Relaxed structures from a DFT study of Si on O's site in Ga2O3 (R-3c)

They can include metastable forms and reference structures, such as a clean host or a free molecule. Learned potentials proposed many of the starting structures, and made any amorphous part.

A periodic cell (Ga32O47Si, charge +4), relaxed in DD-RSH-CAM:
80
Lattice="-4.9855 -8.6352 0 -9.971 0 0 -4.9855 -2.8784 -8.9624" pbc="T T T"
Ga -14.951 -8.661 -8.668
Ga -7.465 -4.304 -8.656
Ga -10.003 -8.61 -8.64
O -9.217 -4.482 -7.852
O -13.984 -10.084 -7.836
O -8.952 -10.097 -7.786
O -16.7 -8.815 -7.841
O -11.716 -8.779 -7.829
O -14.231 -7.038 -7.85
O -9.227 -7.043 -7.826
O -6.441 -5.725 -7.824
O -11.735 -5.595 -7.75
O -6.754 -2.735 -7.829
O -13.881 -4.274 -7.575
O -11.749 -3.047 -7.628
Ga -12.515 -7.275 -7.03
Ga -7.45 -7.2 -6.999
Ga -9.887 -2.904 -7.007
Ga -5.08 -2.822 -7.029
Si -12.37 -4.411 -6.644
Ga -12.482 -10.066 -6.425
Ga -17.395 -10.001 -6.436
Ga -9.869 -5.851 -6.401
Ga -15.006 -5.774 -6.402
O -13.172 -5.75 -5.711
O -10.864 -4.366 -5.736
O -15.709 -10.243 -5.587
O -10.684 -10.235 -5.588
O -13.224 -8.478 -5.607
O -8.226 -8.51 -5.593
O -15.941 -7.202 -5.599
O -10.967 -7.199 -5.625
O -8.184 -5.901 -5.589
O -5.693 -4.148 -5.585
O -8.492 -2.892 -5.591
Ga -14.953 -8.6 -4.769
Ga -9.962 -8.618 -4.781
Ga -7.493 -4.324 -4.766
Ga -12.604 -4.021 -4.39
Ga -12.438 -7.115 -4.189
Ga -7.483 -7.175 -4.146
Ga -9.944 -2.8 -4.13
Ga -5.131 -2.838 -4.084
O -11.467 -8.586 -3.406
O -9.238 -7.301 -3.357
O -14.187 -7.239 -3.399
O -9.052 -4.304 -3.397
O -6.825 -2.982 -3.364
O -4.218 -1.319 -3.394
O -9.23 -1.227 -3.38
O -6.492 -8.599 -3.334
O -6.745 -5.579 -3.339
O -11.785 -5.539 -3.313
O -4.108 -4.207 -3.222
O -11.63 -2.917 -3.229
Ga -7.494 -1.352 -2.731
Ga -10.004 -5.73 -2.551
Ga -5.03 -5.749 -2.507
Ga -2.508 -1.368 -2.493
Ga -9.972 -8.59 -1.961
Ga -14.994 -8.597 -1.947
Ga -7.513 -4.31 -1.928
Ga -12.484 -4.319 -1.787
O -13.218 -8.685 -1.179
O -8.344 -2.739 -1.173
O -5.954 -1.452 -1.195
O -8.244 -8.757 -1.126
O -10.777 -7.1 -1.078
O -5.748 -7.034 -1.103
O -13.517 -5.71 -1.068
O -8.496 -5.749 -1.12
O -10.762 -4.508 -1.087
O -3.202 -2.719 -1.083
O -5.804 -4.375 -1.038
O -10.896 -1.4 -1.027
Ga -7.498 -7.181 -0.315
Ga -12.525 -7.112 -0.346
Ga -10.039 -2.963 -0.347
Ga -4.923 -2.839 -0.337
Ga -7.514 -1.427 -0.111

A periodic cell (Ga32O47Si, charge +3, net moment 1 μB), relaxed in DD-RSH-CAM:
80
Lattice="-4.9855 -8.6352 0 -9.971 0 0 -4.9855 -2.8784 -8.9624" pbc="T T T"
Ga -10.006 -8.638 -8.669
Ga -12.481 -4.394 -8.705
Ga -14.996 -8.668 -8.645
Ga -7.498 -4.41 -8.499
O -9.105 -10.203 -7.961
O -11.636 -2.844 -7.956
O -16.768 -8.85 -7.869
O -11.723 -8.814 -7.854
O -14.228 -7.102 -7.855
O -11.481 -5.788 -7.854
O -14.027 -10.094 -7.817
O -9.202 -7.134 -7.796
O -6.492 -5.814 -7.804
O -14.199 -4.455 -7.815
O -9.229 -4.515 -7.832
O -6.823 -2.783 -7.845
Ga -5.143 -2.946 -7.099
Ga -7.46 -7.28 -6.983
Ga -12.469 -7.222 -7.041
Ga -9.936 -2.945 -7.045
Ga -17.609 -10.402 -6.794
Ga -12.461 -10.073 -6.43
Ga -14.955 -5.787 -6.428
Ga -9.96 -5.769 -6.415
O -10.66 -10.251 -5.63
O -13.134 -8.51 -5.603
O -15.933 -7.176 -5.571
O -10.934 -7.184 -5.591
O -13.221 -5.968 -5.621
O -8.236 -5.863 -5.585
O -5.728 -4.185 -5.618
O -10.701 -4.135 -5.623
O -8.468 -2.852 -5.603
O -15.707 -10.007 -5.428
O -8.193 -8.468 -5.445
Ga -12.509 -4.331 -4.907
Ga -10.009 -8.624 -4.786
Ga -14.813 -8.503 -4.785
Ga -7.496 -4.299 -4.764
Si -17.306 -9.919 -4.613
Ga -12.41 -7.158 -4.195
Ga -7.557 -7.09 -4.161
Ga -5.015 -2.976 -4.188
Ga -9.897 -2.816 -4.193
O -3.905 -1.448 -3.675
O -11.747 -2.642 -3.581
O -6.73 -8.759 -3.463
O -11.415 -8.655 -3.37
O -14.19 -7.344 -3.353
O -11.729 -5.537 -3.385
O -9 -4.273 -3.354
O -6.713 -3.013 -3.373
O -9.261 -7.312 -3.309
O -6.75 -5.606 -3.346
O -4.035 -4.34 -3.292
O -9.182 -1.271 -3.303
Ga -5.04 -5.8 -2.524
Ga -9.989 -5.694 -2.537
Ga -7.435 -1.457 -2.544
Ga -2.521 -1.457 -2.172
Ga -14.879 -8.689 -1.896
Ga -10.031 -8.531 -1.887
Ga -12.558 -4.417 -1.923
Ga -7.498 -4.333 -1.917
O -5.806 -7.155 -1.199
O -10.795 -4.415 -1.174
O -5.901 -1.471 -1.207
O -13.163 -8.799 -1.131
O -8.331 -8.781 -1.084
O -10.772 -7.005 -1.135
O -13.518 -5.815 -1.123
O -8.502 -5.761 -1.109
O -5.768 -4.488 -1.091
O -8.239 -2.765 -1.102
O -3.249 -2.821 -1.072
O -10.943 -1.431 -1.047
Ga -12.482 -7.199 -0.421
Ga -7.516 -7.206 -0.311
Ga -9.981 -2.933 -0.283
Ga -5.018 -2.917 -0.282

A periodic cell (Ga32O47Si, charge +2), relaxed in DD-RSH-CAM:
80
Lattice="-4.9855 -8.6352 0 -9.971 0 0 -4.9855 -2.8784 -8.9624" pbc="T T T"
Ga -14.97 -8.626 -8.684
Ga -9.993 -8.599 -8.66
Ga -12.491 -4.306 -8.628
Ga -7.506 -4.333 -8.587
O -13.975 -10.066 -7.894
O -16.704 -8.689 -7.854
O -14.229 -7.054 -7.892
O -9.222 -7.021 -7.867
O -9.233 -4.425 -7.872
O -11.69 -2.721 -7.895
O -6.779 -2.743 -7.86
O -9.016 -10.059 -7.85
O -11.712 -8.778 -7.834
O -11.506 -5.734 -7.834
O -6.481 -5.727 -7.831
O -14.173 -4.369 -7.713
Ga -12.478 -7.217 -7.053
Ga -5.08 -2.819 -7.113
Ga -7.499 -7.118 -7.002
Ga -9.969 -2.859 -7.047
Ga -17.395 -9.887 -6.562
Ga -9.96 -5.757 -6.466
Ga -12.463 -10.086 -6.422
Ga -14.977 -5.764 -6.444
O -15.481 -10.166 -5.659
O -13.273 -6.063 -5.655
O -10.657 -10.27 -5.628
O -13.168 -8.547 -5.581
O -8.287 -8.33 -5.63
O -15.936 -7.184 -5.595
O -10.965 -7.182 -5.611
O -8.239 -5.848 -5.632
O -10.662 -4.201 -5.631
O -5.71 -4.193 -5.553
O -8.38 -2.91 -5.61
Ga -9.986 -8.624 -4.866
Ga -12.405 -4.643 -4.938
Ga -14.925 -8.596 -4.779
Ga -7.519 -4.368 -4.763
Si -12.746 -2.419 -4.688
Ga -9.834 -2.813 -4.258
Ga -12.449 -7.31 -4.182
Ga -7.502 -7.209 -4.188
Ga -5.156 -3.139 -4.058
O -3.937 -1.673 -3.696
O -11.623 -2.676 -3.46
O -11.394 -8.713 -3.373
O -6.505 -8.615 -3.355
O -11.758 -5.636 -3.397
O -6.777 -5.639 -3.354
O -9.023 -4.303 -3.367
O -14.181 -7.356 -3.346
O -9.252 -7.382 -3.343
O -6.803 -3.035 -3.296
O -9.168 -1.291 -3.324
O -4.125 -4.404 -3.149
Ga -10.007 -5.719 -2.571
Ga -5.08 -5.849 -2.482
Ga -7.472 -1.444 -2.481
Ga -2.408 -1.324 -2.305
Ga -14.914 -8.638 -1.961
Ga -10.047 -8.511 -1.87
Ga -12.593 -4.388 -1.891
Ga -7.522 -4.315 -1.905
O -10.805 -4.405 -1.202
O -5.922 -1.43 -1.183
O -13.204 -8.778 -1.107
O -8.3 -8.748 -1.147
O -5.777 -7.095 -1.125
O -10.796 -6.992 -1.127
O -13.492 -5.803 -1.059
O -8.514 -5.751 -1.137
O -5.81 -4.45 -1.054
O -8.257 -2.731 -1.072
O -3.23 -2.731 -1.122
O -10.922 -1.387 -1.039
Ga -12.504 -7.214 -0.3
Ga -7.51 -7.172 -0.297
Ga -10.001 -2.909 -0.322
Ga -5.007 -2.867 -0.305

A periodic cell (Ga32O47Si), relaxed in DD-RSH-CAM:
80
Lattice="-4.9855 -8.6352 0 -9.971 0 0 -4.9855 -2.8784 -8.9624" pbc="T T T"
Ga -12.513 -4.467 -8.76
Ga -10.074 -8.526 -8.728
Ga -7.494 -4.316 -8.71
Ga -14.994 -8.678 -8.628
O -9.15 -9.957 -8.133
O -14.244 -4.623 -7.955
O -11.762 -8.767 -7.855
O -9.228 -7.02 -7.852
O -6.533 -5.739 -7.861
O -9.213 -4.438 -7.871
O -6.757 -2.741 -7.884
O -14.013 -10.127 -7.84
O -16.726 -8.739 -7.763
O -14.234 -7.15 -7.825
O -11.494 -5.81 -7.837
O -11.818 -3.044 -7.686
Ga -5.033 -2.749 -7.174
Ga -12.502 -7.22 -6.998
Ga -7.508 -7.08 -7.02
Ga -9.919 -2.936 -6.941
Ga -12.468 -10.075 -6.425
Ga -9.964 -5.786 -6.421
Ga -14.943 -5.741 -6.434
Si -12.945 -2.992 -6.327
Ga -17.166 -9.603 -6.071
O -10.738 -10.194 -5.587
O -13.15 -8.538 -5.56
O -15.92 -7.194 -5.588
O -10.925 -7.211 -5.579
O -13.232 -6.026 -5.585
O -8.22 -5.834 -5.61
O -8.391 -2.873 -5.588
O -15.449 -10.121 -5.545
O -8.29 -8.258 -5.524
O -10.536 -4.22 -5.543
O -5.753 -4.223 -5.544
Ga -7.485 -4.319 -4.782
Ga -9.986 -8.657 -4.74
Ga -14.848 -8.546 -4.702
Ga -12.385 -4.449 -4.713
Ga -12.422 -7.229 -4.191
Ga -5.092 -2.93 -4.182
Ga -7.496 -7.145 -4.134
Ga -9.927 -2.855 -4.14
O -4.193 -1.381 -3.484
O -6.519 -8.645 -3.408
O -11.692 -5.649 -3.364
O -4.028 -4.298 -3.368
O -11.46 -8.64 -3.317
O -14.161 -7.332 -3.334
O -9.243 -7.312 -3.277
O -6.725 -5.611 -3.342
O -8.981 -4.32 -3.329
O -11.645 -3.001 -3.291
O -6.754 -3.003 -3.339
O -9.194 -1.293 -3.296
Ga -2.504 -1.435 -2.558
Ga -4.973 -5.757 -2.548
Ga -9.976 -5.73 -2.497
Ga -7.477 -1.438 -2.525
Ga -12.478 -4.271 -1.954
Ga -7.497 -4.347 -1.957
Ga -14.968 -8.644 -1.911
Ga -10.02 -8.585 -1.893
O -8.276 -8.77 -1.153
O -5.829 -7.065 -1.23
O -13.454 -5.69 -1.2
O -8.251 -2.801 -1.156
O -13.225 -8.784 -1.096
O -8.5 -5.775 -1.111
O -10.76 -4.476 -1.106
O -5.765 -4.421 -1.119
O -3.274 -2.731 -1.135
O -5.969 -1.451 -1.134
O -10.983 -1.436 -1.125
O -10.825 -7.092 -1.004
Ga -7.509 -7.205 -0.315
Ga -12.609 -7.137 -0.268
Ga -10.004 -2.924 -0.308
Ga -4.984 -2.852 -0.28

A periodic cell (Ga32O47Si, charge -1, net moment 1 μB), relaxed in DD-RSH-CAM:
80
Lattice="-4.9855 -8.6352 0 -9.971 0 0 -4.9855 -2.8784 -8.9624" pbc="T T T"
Ga -14.961 -8.641 -8.675
Ga -10.012 -8.568 -8.711
Ga -12.474 -4.335 -8.671
Ga -7.488 -4.314 -8.713
O -9.089 -10.001 -8.061
O -11.632 -2.796 -7.951
O -13.98 -10.08 -7.851
O -11.737 -8.745 -7.871
O -9.218 -7.026 -7.857
O -6.518 -5.737 -7.868
O -14.235 -4.528 -7.922
O -9.2 -4.444 -7.876
O -6.761 -2.74 -7.882
O -16.688 -8.698 -7.804
O -14.218 -7.099 -7.843
O -11.493 -5.755 -7.823
Ga -5.044 -2.775 -7.178
Ga -12.486 -7.209 -7.016
Ga -7.495 -7.082 -7.008
Ga -9.96 -2.909 -7.027
Ga -9.956 -5.791 -6.45
Ga -12.504 -10.065 -6.419
Ga -14.959 -5.728 -6.422
Ga -17.188 -9.724 -6.307
Si -13.291 -2.883 -5.742
O -15.497 -10.133 -5.593
O -10.832 -10.126 -5.591
O -13.203 -8.522 -5.58
O -8.256 -8.323 -5.577
O -15.926 -7.19 -5.592
O -10.938 -7.203 -5.598
O -13.232 -6.031 -5.601
O -8.242 -5.86 -5.614
O -10.565 -4.231 -5.586
O -8.434 -2.883 -5.602
O -5.843 -4.292 -5.544
Ga -9.979 -8.661 -4.772
Ga -12.285 -4.562 -4.756
Ga -7.529 -4.333 -4.772
Ga -14.902 -8.572 -4.725
Ga -12.453 -7.278 -4.193
Ga -7.494 -7.175 -4.166
Ga -9.943 -2.853 -4.176
Ga -5.069 -2.976 -4.146
O -6.507 -8.648 -3.389
O -11.692 -5.687 -3.37
O -4.245 -1.293 -3.355
O -11.488 -8.643 -3.323
O -14.185 -7.35 -3.341
O -9.228 -7.308 -3.334
O -6.748 -5.646 -3.318
O -8.995 -4.323 -3.345
O -11.622 -2.999 -3.26
O -6.753 -3.018 -3.331
O -9.194 -1.308 -3.321
O -4.058 -4.363 -3.235
Ga -2.5 -1.444 -2.556
Ga -9.971 -5.758 -2.505
Ga -4.999 -5.794 -2.512
Ga -7.479 -1.448 -2.501
Ga -14.965 -8.655 -1.936
Ga -9.983 -8.625 -1.941
Ga -12.499 -4.299 -1.946
Ga -7.487 -4.332 -1.948
O -5.794 -7.077 -1.191
O -13.232 -8.79 -1.121
O -8.246 -8.752 -1.133
O -10.754 -7.058 -1.104
O -8.477 -5.757 -1.116
O -13.42 -5.749 -1.135
O -10.747 -4.461 -1.112
O -5.769 -4.435 -1.081
O -8.234 -2.78 -1.126
O -3.264 -2.733 -1.124
O -5.965 -1.46 -1.147
O -10.964 -1.429 -1.113
Ga -12.515 -7.215 -0.258
Ga -7.494 -7.189 -0.302
Ga -9.975 -2.895 -0.304
Ga -4.992 -2.855 -0.296

A periodic cell (Ga32O47Si, charge -2), relaxed in DD-RSH-CAM:
80
Lattice="-4.9855 -8.6352 0 -9.971 0 0 -4.9855 -2.8784 -8.9624" pbc="T T T"
Ga -14.961 -8.655 -8.682
Ga -9.992 -8.568 -8.704
Ga -7.475 -4.311 -8.708
Ga -12.47 -4.325 -8.649
O -9.065 -9.993 -8.05
O -14.235 -4.578 -7.971
O -11.611 -2.777 -7.964
O -11.732 -8.739 -7.896
O -14.218 -7.124 -7.859
O -9.208 -7.028 -7.855
O -6.525 -5.772 -7.903
O -9.191 -4.446 -7.877
O -6.73 -2.742 -7.878
O -13.97 -10.08 -7.846
O -16.678 -8.724 -7.788
O -11.492 -5.754 -7.817
Ga -5 -2.817 -7.171
Ga -12.486 -7.223 -7.03
Ga -7.478 -7.113 -7.003
Ga -9.95 -2.905 -7.028
Ga -9.932 -5.808 -6.458
Ga -12.488 -10.07 -6.419
Ga -14.967 -5.738 -6.45
Ga -17.251 -9.81 -6.329
O -15.522 -10.161 -5.598
O -10.848 -10.048 -5.619
O -13.221 -8.534 -5.589
O -8.258 -8.332 -5.58
O -15.926 -7.203 -5.602
O -10.941 -7.194 -5.604
O -13.241 -6.069 -5.63
O -8.233 -5.866 -5.617
O -5.867 -4.347 -5.599
O -10.535 -4.24 -5.61
Si -13.408 -2.878 -5.592
O -8.427 -2.88 -5.602
Ga -12.26 -4.595 -4.892
Ga -9.981 -8.658 -4.759
Ga -7.501 -4.325 -4.789
Ga -14.921 -8.59 -4.748
Ga -12.466 -7.283 -4.203
Ga -7.502 -7.171 -4.179
Ga -9.953 -2.852 -4.177
Ga -4.996 -2.939 -4.016
O -6.507 -8.638 -3.389
O -14.193 -7.362 -3.35
O -11.697 -5.666 -3.418
O -8.984 -4.311 -3.362
O -11.511 -8.623 -3.306
O -9.232 -7.265 -3.348
O -6.749 -5.651 -3.312
O -6.729 -3.012 -3.327
O -9.194 -1.309 -3.328
O -4.083 -4.402 -3.15
O -11.607 -2.976 -3.236
O -4.266 -1.176 -3.229
Ga -2.499 -1.431 -2.554
Ga -5.01 -5.827 -2.499
Ga -9.976 -5.736 -2.527
Ga -7.476 -1.446 -2.497
Ga -12.51 -4.302 -1.988
Ga -7.479 -4.338 -1.954
Ga -14.959 -8.665 -1.947
Ga -9.974 -8.606 -1.906
O -5.778 -7.084 -1.188
O -8.231 -2.789 -1.154
O -13.236 -8.792 -1.115
O -8.23 -8.728 -1.091
O -10.753 -7.048 -1.111
O -13.396 -5.759 -1.121
O -8.473 -5.759 -1.122
O -10.749 -4.473 -1.134
O -5.778 -4.435 -1.055
O -3.267 -2.726 -1.129
O -5.978 -1.455 -1.122
O -10.963 -1.424 -1.117
Ga -12.511 -7.214 -0.258
Ga -7.479 -7.179 -0.289
Ga -9.972 -2.909 -0.335
Ga -4.988 -2.852 -0.295

A periodic cell (Ga32O47Si, charge +1, net moment 1 μB), relaxed in DD-RSH-CAM:
80
Lattice="-4.9855 -8.6352 0 -9.971 0 0 -4.9855 -2.8784 -8.9624" pbc="T T T"
Ga -14.967 -8.638 -8.687
Ga -9.977 -8.607 -8.649
Ga -12.492 -4.306 -8.628
Ga -7.487 -4.333 -8.613
O -13.971 -10.065 -7.881
O -11.72 -8.765 -7.854
O -14.226 -7.056 -7.904
O -9.207 -7.03 -7.862
O -6.477 -5.752 -7.864
O -9.214 -4.436 -7.885
O -11.673 -2.738 -7.882
O -6.765 -2.745 -7.867
O -9.01 -10.061 -7.846
O -16.686 -8.721 -7.832
O -11.502 -5.733 -7.831
O -14.17 -4.357 -7.695
Ga -12.476 -7.215 -7.055
Ga -5.074 -2.796 -7.058
Ga -7.476 -7.144 -7.003
Ga -9.947 -2.879 -7.044
Ga -17.357 -9.933 -6.495
Ga -14.976 -5.758 -6.461
Ga -9.935 -5.796 -6.482
Ga -12.483 -10.069 -6.422
O -15.504 -10.151 -5.655
O -10.731 -10.206 -5.668
O -13.26 -6.057 -5.667
O -13.186 -8.531 -5.581
O -8.257 -8.332 -5.629
O -15.921 -7.179 -5.603
O -10.948 -7.199 -5.61
O -8.234 -5.861 -5.629
O -5.821 -4.251 -5.606
O -10.596 -4.226 -5.648
O -8.414 -2.887 -5.614
Ga -12.324 -4.637 -4.997
Ga -9.957 -8.658 -4.835
Ga -14.928 -8.584 -4.769
Ga -7.571 -4.353 -4.769
Si -12.973 -2.473 -4.675
Ga -9.912 -2.798 -4.253
Ga -12.439 -7.298 -4.187
Ga -7.502 -7.199 -4.191
Ga -5.135 -3.241 -4.138
O -3.928 -1.404 -3.589
O -11.732 -2.695 -3.462
O -11.408 -8.695 -3.362
O -11.742 -5.633 -3.413
O -9.041 -4.279 -3.37
O -6.461 -8.575 -3.348
O -14.16 -7.358 -3.337
O -9.247 -7.338 -3.336
O -6.784 -5.639 -3.338
O -6.777 -3.046 -3.317
O -9.173 -1.305 -3.32
O -4.148 -4.439 -3.089
Ga -10.006 -5.716 -2.567
Ga -5.085 -5.876 -2.462
Ga -7.452 -1.454 -2.498
Ga -2.426 -1.282 -2.349
Ga -14.899 -8.648 -1.953
Ga -10.021 -8.527 -1.898
Ga -12.599 -4.376 -1.916
Ga -7.506 -4.316 -1.912
O -10.807 -4.415 -1.211
O -5.923 -1.43 -1.182
O -13.195 -8.784 -1.099
O -8.282 -8.725 -1.129
O -5.762 -7.101 -1.116
O -10.782 -7.009 -1.119
O -8.509 -5.744 -1.131
O -8.254 -2.734 -1.077
O -3.231 -2.725 -1.12
O -10.922 -1.396 -1.06
O -13.468 -5.805 -1.036
O -5.815 -4.45 -1.03
Ga -12.492 -7.217 -0.271
Ga -7.499 -7.168 -0.285
Ga -10.006 -2.922 -0.339
Ga -4.994 -2.864 -0.324

A periodic cell (Ga32O47Si, charge +5, net moment 1 μB), relaxed in HSE06:
80
Lattice="-4.9855 -8.6352 0 -9.971 0 0 -4.9855 -2.8784 -8.9624" pbc="T T T"
Ga -10.025 -8.6 -8.661
Ga -14.975 -8.647 -8.618
Ga -7.505 -4.301 -8.612
O -8.953 -10.033 -7.853
O -13.981 -10.071 -7.819
O -16.724 -8.804 -7.824
O -11.719 -8.808 -7.809
O -14.241 -7.022 -7.804
O -9.295 -7.027 -7.822
O -6.496 -5.737 -7.806
O -9.291 -4.473 -7.805
O -6.742 -2.778 -7.767
O -11.784 -5.59 -7.726
O -13.985 -4.306 -7.745
O -11.772 -3.054 -7.725
Ga -4.994 -2.755 -7.131
Ga -12.516 -7.292 -7.032
Ga -7.529 -7.202 -7.001
Ga -9.942 -2.855 -7.037
Si -12.515 -4.324 -6.706
Ga -12.494 -10.113 -6.401
Ga -17.454 -9.998 -6.389
Ga -15.083 -5.806 -6.393
Ga -9.974 -5.805 -6.389
O -13.269 -5.578 -5.682
O -11.064 -4.326 -5.669
O -13.28 -3.043 -5.706
O -10.679 -10.357 -5.581
O -15.742 -10.255 -5.604
O -13.243 -8.485 -5.595
O -8.288 -8.5 -5.593
O -16.009 -7.227 -5.585
O -11.038 -7.191 -5.606
O -8.274 -5.9 -5.584
O -8.55 -2.919 -5.584
Ga -14.993 -8.624 -4.781
Ga -9.992 -8.621 -4.782
Ga -7.656 -4.363 -4.686
Ga -12.528 -4.326 -4.288
Ga -12.463 -7.251 -4.129
Ga -7.516 -7.214 -4.133
Ga -10.031 -2.809 -4.131
Ga -5.058 -2.776 -4.023
O -11.466 -8.685 -3.419
O -14.221 -7.26 -3.416
O -9.12 -4.316 -3.381
O -6.806 -3.05 -3.432
O -9.264 -1.258 -3.394
O -4.191 -1.288 -3.365
O -6.509 -8.633 -3.336
O -9.262 -7.323 -3.339
O -6.784 -5.607 -3.35
O -4.157 -4.242 -3.308
O -11.788 -5.696 -3.227
O -11.701 -3.001 -3.226
Ga -7.531 -1.444 -2.765
Ga -10.002 -5.776 -2.491
Ga -5.047 -5.76 -2.527
Ga -2.493 -1.397 -2.467
Ga -15.002 -8.608 -1.946
Ga -9.965 -8.616 -1.936
Ga -7.517 -4.344 -1.9
Ga -12.464 -4.297 -1.677
O -13.217 -8.679 -1.226
O -8.328 -2.743 -1.225
O -5.939 -1.503 -1.238
O -8.247 -8.77 -1.075
O -5.766 -7.044 -1.108
O -8.508 -5.752 -1.095
O -13.529 -5.699 -1.093
O -3.234 -2.715 -1.057
O -10.771 -7.123 -1.048
O -10.74 -4.491 -1.046
O -5.819 -4.391 -1.046
O -10.92 -1.415 -1.037
Ga -12.532 -7.116 -0.353
Ga -7.508 -7.185 -0.307
Ga -10.008 -2.918 -0.313
Ga -4.952 -2.859 -0.313
Ga -7.483 -1.417 -0.173

A periodic cell (Ga32O47Si, charge +4), relaxed in r2SCAN:
80
Lattice="-4.9855 -8.6352 0 -9.971 0 0 -4.9855 -2.8784 -8.9624" pbc="T T T"
Ga -14.949 -8.656 -8.664
Ga -9.999 -8.616 -8.638
Ga -7.476 -4.303 -8.649
O -14.227 -7.027 -7.853
O -13.98 -10.074 -7.833
O -8.954 -10.106 -7.789
O -16.694 -8.821 -7.838
O -11.712 -8.786 -7.828
O -9.225 -7.047 -7.828
O -6.445 -5.722 -7.821
O -11.716 -5.599 -7.756
O -9.231 -4.482 -7.849
O -6.771 -2.734 -7.826
O -13.893 -4.283 -7.576
O -11.755 -3.028 -7.633
Ga -12.509 -7.276 -7.037
Ga -7.448 -7.208 -7.012
Ga -9.885 -2.894 -7.011
Ga -5.09 -2.828 -7.043
Si -12.368 -4.406 -6.627
Ga -12.482 -10.064 -6.416
Ga -17.406 -10.019 -6.428
Ga -15.005 -5.779 -6.394
Ga -9.861 -5.848 -6.393
O -13.173 -5.768 -5.697
O -10.842 -4.347 -5.716
O -15.713 -10.255 -5.582
O -10.676 -10.236 -5.593
O -13.224 -8.478 -5.603
O -8.23 -8.512 -5.593
O -15.944 -7.212 -5.602
O -10.971 -7.192 -5.629
O -8.168 -5.904 -5.597
O -5.677 -4.144 -5.581
O -8.484 -2.892 -5.59
Ga -14.957 -8.61 -4.772
Ga -9.964 -8.613 -4.789
Ga -7.484 -4.325 -4.769
Ga -12.62 -3.974 -4.403
Ga -12.444 -7.103 -4.188
Ga -7.482 -7.177 -4.148
Ga -9.943 -2.82 -4.13
Ga -5.127 -2.837 -4.085
O -11.464 -8.578 -3.407
O -9.238 -7.3 -3.363
O -14.193 -7.243 -3.404
O -9.044 -4.32 -3.404
O -6.827 -2.99 -3.363
O -4.207 -1.316 -3.406
O -9.238 -1.235 -3.376
O -6.492 -8.601 -3.336
O -6.74 -5.583 -3.343
O -11.789 -5.524 -3.324
O -4.116 -4.198 -3.207
O -11.621 -2.911 -3.21
Ga -7.493 -1.355 -2.732
Ga -10.011 -5.733 -2.554
Ga -5.03 -5.754 -2.507
Ga -2.505 -1.363 -2.485
Ga -14.99 -8.598 -1.951
Ga -9.971 -8.591 -1.963
Ga -7.515 -4.315 -1.932
Ga -12.487 -4.315 -1.795
O -13.213 -8.677 -1.189
O -8.349 -2.737 -1.19
O -5.95 -1.457 -1.208
O -8.25 -8.756 -1.118
O -10.772 -7.102 -1.075
O -5.746 -7.039 -1.099
O -13.518 -5.714 -1.071
O -8.498 -5.75 -1.121
O -10.761 -4.51 -1.087
O -3.208 -2.713 -1.084
O -5.815 -4.384 -1.03
O -10.895 -1.385 -1.011
Ga -7.5 -7.178 -0.317
Ga -12.517 -7.116 -0.34
Ga -10.039 -2.955 -0.346
Ga -4.937 -2.845 -0.331
Ga -7.514 -1.427 -0.114

A periodic cell (Ga32O47Si, charge +5, net moment 1 μB), relaxed in DD-RSH-CAM:
80
Lattice="-4.9855 -8.6352 0 -9.971 0 0 -4.9855 -2.8784 -8.9624" pbc="T T T"
Ga -10.025 -8.597 -8.671
Ga -14.976 -8.653 -8.626
Ga -7.498 -4.3 -8.618
O -8.954 -10.031 -7.858
O -13.983 -10.077 -7.821
O -16.723 -8.807 -7.826
O -11.719 -8.804 -7.817
O -14.236 -7.027 -7.81
O -9.294 -7.026 -7.821
O -6.496 -5.741 -7.81
O -9.282 -4.477 -7.805
O -6.739 -2.772 -7.773
O -11.783 -5.594 -7.722
O -13.976 -4.298 -7.743
O -11.762 -3.058 -7.719
Ga -4.989 -2.75 -7.125
Ga -12.512 -7.295 -7.024
Ga -7.529 -7.205 -6.991
Ga -9.934 -2.863 -7.029
Si -12.509 -4.326 -6.715
Ga -12.493 -10.111 -6.412
Ga -17.447 -9.994 -6.396
Ga -15.068 -5.829 -6.421
Ga -9.978 -5.808 -6.394
O -13.267 -5.574 -5.694
O -11.07 -4.33 -5.676
O -13.257 -3.047 -5.722
O -10.68 -10.359 -5.577
O -15.74 -10.253 -5.6
O -13.243 -8.482 -5.595
O -8.286 -8.501 -5.589
O -16.005 -7.223 -5.582
O -11.036 -7.196 -5.604
O -8.281 -5.907 -5.579
O -8.549 -2.914 -5.583
Ga -14.991 -8.621 -4.774
Ga -9.991 -8.625 -4.772
Ga -7.684 -4.364 -4.668
Ga -12.532 -4.325 -4.297
Ga -12.457 -7.252 -4.13
Ga -7.515 -7.213 -4.134
Ga -10.033 -2.801 -4.132
Ga -5.071 -2.773 -4.015
O -11.472 -8.687 -3.416
O -14.219 -7.261 -3.416
O -9.133 -4.314 -3.377
O -6.814 -3.047 -3.424
O -9.266 -1.253 -3.392
O -4.197 -1.288 -3.356
O -6.511 -8.634 -3.334
O -9.263 -7.327 -3.338
O -6.789 -5.601 -3.345
O -4.16 -4.244 -3.317
O -11.788 -5.689 -3.238
O -11.707 -2.999 -3.236
Ga -7.535 -1.443 -2.753
Ga -10.005 -5.779 -2.489
Ga -5.046 -5.759 -2.527
Ga -2.495 -1.398 -2.462
Ga -15.005 -8.604 -1.949
Ga -9.966 -8.616 -1.937
Ga -7.517 -4.341 -1.896
Ga -12.463 -4.294 -1.689
O -13.221 -8.686 -1.216
O -8.325 -2.741 -1.212
O -5.94 -1.496 -1.223
O -8.247 -8.772 -1.077
O -10.775 -7.119 -1.051
O -5.768 -7.04 -1.111
O -8.508 -5.751 -1.095
O -13.526 -5.694 -1.096
O -3.232 -2.716 -1.056
O -10.743 -4.494 -1.049
O -5.816 -4.389 -1.048
O -10.918 -1.417 -1.041
Ga -12.539 -7.112 -0.354
Ga -7.51 -7.186 -0.305
Ga -10.011 -2.923 -0.318
Ga -4.945 -2.854 -0.31
Ga -7.482 -1.418 -0.159
